Relaxed structures: MnZnSe2

In MnZnSe2, every Se atom was replaced by S or Te. Each began in the structure of MnZnSe2, and the atoms and the lattice relaxed within its symmetry.

MnZnS2 (P-3m1), held on the lattice of MnZnSe2, spin-polarized, relaxed in PBEsol (GPAW):
{"group": "P-3m1", "cell": {"a": 3.758, "c": 6.104}, "sites": [["Mn", "1b", 0, 0, 0.5], ["S", "2d", "1/3", "2/3", 0.2457], ["Zn", "1a", 0, 0, 0]]}
